Relaxed structures: Pr2O3

A uniaxial stress strained Pr2O3 along [1-100]. Positive strain is tensile. The atoms and the rest of the lattice relaxed, so that the only stress is the imposed one.

Pr2O3 (P-3m1), -1.5% uniaxial strain along [1-100], spin-polarized, relaxed in PBEsol (VASP):
{"group": "C2/m", "cell": {"a": 6.448, "b": 3.812, "c": 5.884, "beta": 90.55}, "sites": [["O", "2a", 0, 0, 0], ["O", "4i", 0.1673, 0.5, 0.3539], ["Pr", "4i", 0.1708, 0.5, 0.7573]]}

Pr2O3 (P-3m1), +1.5% uniaxial strain along [1-100], spin-polarized, relaxed in PBEsol (VASP):
{"group": "C2/m", "cell": {"a": 6.645, "b": 3.752, "c": 5.836, "beta": 90.54}, "sites": [["O", "2a", 0, 0, 0], ["O", "4i", 0.1661, 0.5, 0.6475], ["Pr", "4i", 0.1631, 0.5, 0.2425]]}

Pr2O3 (P-3m1), +3% uniaxial strain along [1-100], spin-polarized, relaxed in PBEsol (VASP):
{"group": "C2/m", "cell": {"a": 6.744, "b": 3.725, "c": 5.813, "beta": 91.09}, "sites": [["O", "2a", 0, 0, 0], ["O", "4i", 0.1657, 0.5, 0.6482], ["Pr", "4i", 0.1596, 0.5, 0.2426]]}

Pr2O3 (P-3m1), +3% uniaxial strain along [1-100], other dimensions held, spin-polarized, relaxed in PBEsol (VASP):
{"group": "C2/m", "cell": {"a": 6.744, "b": 3.78, "c": 5.858, "beta": 90.0}, "sites": [["O", "2a", 0, 0, 0], ["O", "4i", 0.166, 0.5, 0.3518], ["Pr", "4i", 0.1628, 0.5, 0.7563]]}
